Relaxed structures: Ti3TaAl4

In Ti3TaAl4, one Al atom in 16 (next to 4 Al and 8 Ti) was replaced by Si or Ga. All runs used one cell of 32 atoms, in which the atoms and the lattice relaxed.

Ti3TaAl4 (P4/mmm), relaxed in r2SCAN (VASP):
{"group": "P4/mmm", "cell": {"a": 2.812, "c": 16.363}, "sites": [["Al", "2g", 0, 0, 0.1277], ["Al", "2g", 0, 0, 0.3763], ["Ta", "1c", 0.5, 0.5, 0], ["Ti", "1d", 0.5, 0.5, 0.5], ["Ti", "2h", 0.5, 0.5, 0.2534]]}

Ti3TaAl4 (P4/mmm), relaxed in PBEsol (VASP):
{"group": "P4/mmm", "cell": {"a": 2.798, "c": 16.265}, "sites": [["Al", "2g", 0, 0, 0.1282], ["Al", "2g", 0, 0, 0.3766], ["Ta", "1c", 0.5, 0.5, 0], ["Ti", "1d", 0.5, 0.5, 0.5], ["Ti", "2h", 0.5, 0.5, 0.2539]]}

Si substituting for Al (next to 4 Al and 8 Ti) in Ti3TaAl4 (P4/mmm), 1 in 16, relaxed in r2SCAN (VASP):
{"group": "I4mm", "cell": {"a": 5.614, "c": 32.583}, "sites": [["Al", "2a", 0, 0, 0.0643], ["Al", "2a", 0, 0, 0.3115], ["Al", "2a", 0, 0, 0.4362], ["Al", "2a", 0, 0, 0.5647], ["Al", "2a", 0, 0, 0.6882], ["Al", "2a", 0, 0, 0.8109], ["Al", "2a", 0, 0, 0.9362], ["Al", "4b", 0, 0.5, 0.0646], ["Al", "4b", 0, 0.5, 0.1882], ["Al", "4b", 0, 0.5, 0.3111], ["Al", "4b", 0, 0.5, 0.4362], ["Si", "2a", 0, 0, 0.1881], ["Ta", "8c", 0.25, 0.25, 0.5002], ["Ti", "8c", 0.2481, 0.2481, 0.2487], ["Ti", "8c", 0.2482, 0.2482, 0.1279], ["Ti", "8c", 0.2498, 0.2498, 0.8732]]}

Si substituting for Al (next to 4 Al and 8 Ti) in Ti3TaAl4 (P4/mmm), 1 in 16, relaxed in PBEsol (VASP):
{"group": "I4mm", "cell": {"a": 5.584, "c": 32.396}, "sites": [["Al", "2a", 0, 0, 0.0646], ["Al", "2a", 0, 0, 0.3113], ["Al", "2a", 0, 0, 0.4359], ["Al", "2a", 0, 0, 0.565], ["Al", "2a", 0, 0, 0.6883], ["Al", "2a", 0, 0, 0.8107], ["Al", "2a", 0, 0, 0.936], ["Al", "4b", 0, 0.5, 0.0649], ["Al", "4b", 0, 0.5, 0.1883], ["Al", "4b", 0, 0.5, 0.3109], ["Al", "4b", 0, 0.5, 0.4359], ["Si", "2a", 0, 0, 0.1882], ["Ta", "8c", 0.2499, 0.2499, 0.5003], ["Ti", "8c", 0.2479, 0.2479, 0.2485], ["Ti", "8c", 0.248, 0.248, 0.1283], ["Ti", "8c", 0.2498, 0.2498, 0.8729]]}

Ga substituting for Al (next to 4 Al and 8 Ti) in Ti3TaAl4 (P4/mmm), 1 in 16, relaxed in r2SCAN (VASP):
{"group": "I4mm", "cell": {"a": 5.621, "c": 32.678}, "sites": [["Al", "2a", 0, 0, 0.064], ["Al", "2a", 0, 0, 0.3117], ["Al", "2a", 0, 0, 0.4361], ["Al", "2a", 0, 0, 0.5642], ["Al", "2a", 0, 0, 0.6882], ["Al", "2a", 0, 0, 0.8115], ["Al", "2a", 0, 0, 0.9362], ["Al", "4b", 0, 0.5, 0.0641], ["Al", "4b", 0, 0.5, 0.1882], ["Al", "4b", 0, 0.5, 0.3116], ["Al", "4b", 0, 0.5, 0.4361], ["Ga", "2a", 0, 0, 0.1881], ["Ta", "8c", 0.25, 0.25, 0.5001], ["Ti", "8c", 0.2496, 0.2496, 0.2497], ["Ti", "8c", 0.2497, 0.2497, 0.127], ["Ti", "8c", 0.25, 0.25, 0.8732]]}

Ga substituting for Al (next to 4 Al and 8 Ti) in Ti3TaAl4 (P4/mmm), 1 in 16, relaxed in PBEsol (VASP):
{"group": "I4mm", "cell": {"a": 5.591, "c": 32.48}, "sites": [["Al", "2a", 0, 0, 0.0643], ["Al", "2a", 0, 0, 0.3115], ["Al", "2a", 0, 0, 0.4359], ["Al", "2a", 0, 0, 0.5644], ["Al", "2a", 0, 0, 0.6883], ["Al", "2a", 0, 0, 0.8114], ["Al", "2a", 0, 0, 0.9359], ["Al", "4b", 0, 0.5, 0.0644], ["Al", "4b", 0, 0.5, 0.1883], ["Al", "4b", 0, 0.5, 0.3114], ["Al", "4b", 0, 0.5, 0.4359], ["Ga", "2a", 0, 0, 0.1882], ["Ta", "8c", 0.25, 0.25, 0.5001], ["Ti", "8c", 0.2495, 0.2495, 0.2496], ["Ti", "8c", 0.2496, 0.2496, 0.1273], ["Ti", "8c", 0.25, 0.25, 0.873]]}
